Relaxed structures: WO3

A uniaxial stress strained WO3 along [001]. Positive strain is tensile. The atoms and the rest of the lattice relaxed, so that the only stress is the imposed one.

WO3 (P-421m), relaxed in r2SCAN (VASP):
{"group": "P-42_1m", "cell": {"a": 7.593, "c": 3.891}, "sites": [["O", "4e", 0.2446, 0.2554, 0.4897], ["O", "8f", 0.0055, 0.7492, 0.9959], ["W", "4e", 0.2322, 0.2678, 0.9449]]}

WO3 (P-421m), -0.8% uniaxial strain along [001], relaxed in r2SCAN (VASP):
{"group": "P-42_1m", "cell": {"a": 7.614, "c": 3.86}, "sites": [["O", "4e", 0.2458, 0.2542, 0.4899], ["O", "8f", 0.0051, 0.7491, 0.996], ["W", "4e", 0.2313, 0.2687, 0.9505]]}

WO3 (P-421m), -0.8% uniaxial strain along [001], relaxed in PBEsol (VASP):
{"group": "P-42_1m", "cell": {"a": 7.62, "c": 3.838}, "sites": [["O", "4e", 0.2466, 0.2534, 0.4894], ["O", "8f", 0.0049, 0.7492, 0.9967], ["W", "4e", 0.2324, 0.2676, 0.9567]]}

WO3 (P-421m), -0.8% uniaxial strain along [001], relaxed in SOGGA11 (VASP):
{"group": "P-42_1m", "cell": {"a": 7.607, "c": 3.968}, "sites": [["O", "4e", 0.2473, 0.2527, 0.4972], ["O", "8f", 0.002, 0.7499, 0.9984], ["W", "4e", 0.243, 0.257, 0.9449]]}

WO3 (P-421m), -0.8% uniaxial strain along [001], relaxed in HSE06 (VASP):
{"group": "P-42_1m", "cell": {"a": 7.582, "c": 3.857}, "sites": [["O", "4e", 0.2452, 0.2548, 0.4913], ["O", "8f", 0.0049, 0.7489, 0.9953], ["W", "4e", 0.2306, 0.2694, 0.9476]]}

WO3 (P-421m), -1.6% uniaxial strain along [001], relaxed in r2SCAN (VASP):
{"group": "P-42_1m", "cell": {"a": 7.639, "c": 3.829}, "sites": [["O", "4e", 0.2476, 0.2524, 0.4906], ["O", "8f", 0.0045, 0.7489, 0.9962], ["W", "4e", 0.2304, 0.2696, 0.9574]]}

WO3 (P-421m), -1.6% uniaxial strain along [001], relaxed in PBEsol (VASP):
{"group": "P-42_1m", "cell": {"a": 7.644, "c": 3.807}, "sites": [["O", "4e", 0.2485, 0.2515, 0.491], ["O", "8f", 0.0043, 0.749, 0.9971], ["W", "4e", 0.2315, 0.2685, 0.9654]]}

WO3 (P-421m), -1.6% uniaxial strain along [001], relaxed in SOGGA11 (VASP):
{"group": "P-42_1m", "cell": {"a": 7.625, "c": 3.936}, "sites": [["O", "4e", 0.2461, 0.2539, 0.4956], ["O", "8f", 0.003, 0.7497, 0.9979], ["W", "4e", 0.2395, 0.2605, 0.9489]]}

WO3 (P-421m), -1.6% uniaxial strain along [001], relaxed in HSE06 (VASP):
{"group": "P-42_1m", "cell": {"a": 7.607, "c": 3.826}, "sites": [["O", "4e", 0.247, 0.253, 0.4915], ["O", "8f", 0.0042, 0.7488, 0.9955], ["W", "4e", 0.2298, 0.2702, 0.9536]]}

WO3 (P-421m), -2.4% uniaxial strain along [001], relaxed in r2SCAN (VASP) (doubtful: the cell's symmetry or starting geometry may have kept it from a lower structure):
{"group": "P-42_1m", "cell": {"a": 7.699, "c": 3.798}, "sites": [["O", "4e", 0.2498, 0.7498, 0.5003], ["O", "8f", 0.003, 0.7485, 0.9999], ["W", "4e", 0.2289, 0.2711, 0.9989]]}

WO3 (P-421m), -2.4% uniaxial strain along [001], relaxed in PBEsol (VASP):
{"group": "P-42_1m", "cell": {"a": 7.688, "c": 3.776}, "sites": [["O", "4e", 0.2491, 0.7491, 0.5001], ["O", "8f", 0.0033, 0.7488, 0], ["W", "4e", 0.2303, 0.2697, 0.9995]]}

WO3 (P-421m), -2.4% uniaxial strain along [001], other dimensions held, relaxed in r2SCAN (VASP):
{"group": "P-42_1m", "cell": {"a": 7.593, "c": 3.798}, "sites": [["O", "4e", 0.2476, 0.7476, 0.4882], ["O", "8f", 0.0056, 0.251, 0.9966], ["W", "4e", 0.2304, 0.7304, 0.9586]]}

WO3 (P-421m), -2.4% uniaxial strain along [001], other dimensions held, relaxed in PBEsol (VASP):
{"group": "P-42_1m", "cell": {"a": 7.597, "c": 3.776}, "sites": [["O", "4e", 0.2486, 0.7486, 0.4893], ["O", "8f", 0.0056, 0.251, 0.9974], ["W", "4e", 0.2312, 0.7312, 0.9671]]}

WO3 (P-421m), -2.4% uniaxial strain along [001], other dimensions held, relaxed in SOGGA11 (VASP):
{"group": "P-42_1m", "cell": {"a": 7.592, "c": 3.904}, "sites": [["O", "4e", 0.2468, 0.7468, 0.4923], ["O", "8f", 0.0028, 0.2502, 0.9984], ["W", "4e", 0.2412, 0.7412, 0.9504]]}

WO3 (P-421m), -2.4% uniaxial strain along [001], other dimensions held, relaxed in HSE06 (VASP):
{"group": "P-42_1m", "cell": {"a": 7.561, "c": 3.795}, "sites": [["O", "4e", 0.247, 0.747, 0.4887], ["O", "8f", 0.0053, 0.2512, 0.9959], ["W", "4e", 0.2298, 0.7298, 0.9545]]}
